Relaxed structures: Hf3ZrO8

In Hf3ZrO8, every Zr atom was replaced by Ti or Sn. Each began in the structure of Hf3ZrO8, and the atoms and the lattice relaxed within its symmetry.

Hf3TiO8 (P-43m), relaxed in PBEsol (VASP):
{"group": "P-43m", "cell": {"a": 5.014}, "sites": [["Hf", "3c", 0, 0.5, 0.5], ["O", "4e", 0.2143, 0.2143, 0.2143], ["O", "4e", 0.2913, 0.2913, 0.7087], ["Ti", "1a", 0, 0, 0]]}

Hf3SnO8 (P-43m), relaxed in PBEsol (VASP):
{"group": "P-43m", "cell": {"a": 5.07}, "sites": [["Hf", "3c", 0, 0.5, 0.5], ["O", "4e", 0.2253, 0.2253, 0.2253], ["O", "4e", 0.2877, 0.2877, 0.7123], ["Sn", "1a", 0, 0, 0]]}

Hf3TiO8 (P-42m), held on the lattice of Hf3ZrO8, relaxed in PBEsol (VASP):
{"group": "P-42m", "cell": {"a": 5.036, "c": 5.142}, "sites": [["Hf", "1d", 0.5, 0.5, 0], ["Hf", "2f", 0, 0.5, 0.5], ["O", "4n", 0.2176, 0.2176, 0.2035], ["O", "4n", 0.2905, 0.2905, 0.7009], ["Ti", "1a", 0, 0, 0]]}
